RbAgHgO2 (I4mm)

This crystal was built from RbLiHgO2 (I4mm; itself made from Rb2HgO2 by substitution) by replacing Li by Ag.

We optimised the atoms and lattice with plane-wave PBE in VASP, keeping the symmetry. We then ran SCAN (GPAW) on the result. For comparison we relaxed it with the machine-learned potential SevenNet-l3i5.

Computing times, on virtual CPUs of a shared server
Method | k-points | One run
PBE (VASP) | 8×8×8 | not given
SCAN (GPAW) | 8×8×8 | 12 min on 8 CPUs
SevenNet-l3i5 | n/a | under 1 s on 1 CPU
One run is the wall time to compute the 5-atom cell from scratch, at fixed geometry with those k-points, plus any analysis of its bands, orbitals and charges, which differs between methods.

An atom moved by 1.0 Å as the cell relaxed, so its bonds may not be those that it was built with. The cell's proportions changed by 40% as it relaxed. A machine-learned potential finds that this structure, once disturbed, distorts and gains at least 94 meV per atom. The density of states is a broadened average over interpolated bands, and can be 20% or more from the value at the Fermi level itself. The orbitals' densities at the program's own Fermi level add up to more than the PBE density of states. Two such values in three are over 10% too low, and some by half. Spin-orbit coupling is left out of the properties listed below, though the crystal holds Hg.

Band gap (eV): PBE gives 0.00, SCAN gives 0.19
Formation energy (eV/atom): PBE gives −0.491, SevenNet-l3i5 gives −0.508
Volume per atom (Å³): PBE gives 21.08, SevenNet-l3i5 gives 21.19
Bulk modulus (GPa): PBE gives 32, SevenNet-l3i5 gives 29
Density of states at E_F (states/eV per atom): PBE gives 0.07
Shear modulus (GPa): PBE gives 5, SevenNet-l3i5 gives 6
Highest phonon at Γ (cm⁻¹): PBE gives 631, SevenNet-l3i5 gives 594

It has no band gap in PBE.

At 0 K, PBE finds no imaginary vibration at the zone centre, though SevenNet-l3i5 finds it unstable, with imaginary vibration in a supercell of 20 atoms (down to 200i cm⁻¹).

data_RbAgHgO2
_symmetry_space_group_name_H-M 'I4mm'
_symmetry_Int_Tables_number 107
_cell_length_a 3.604
_cell_length_b 3.604
_cell_length_c 16.234
_cell_angle_alpha 90
_cell_angle_beta 90
_cell_angle_gamma 90
loop_
_atom_site_label
_atom_site_fract_x
_atom_site_fract_y
_atom_site_fract_z
Ag1 0 0 0.6356
O1 0 0 0.1399
O2 0 0 0.8904
Rb1 0 0 0.3224
Hg1 0 0 0.0117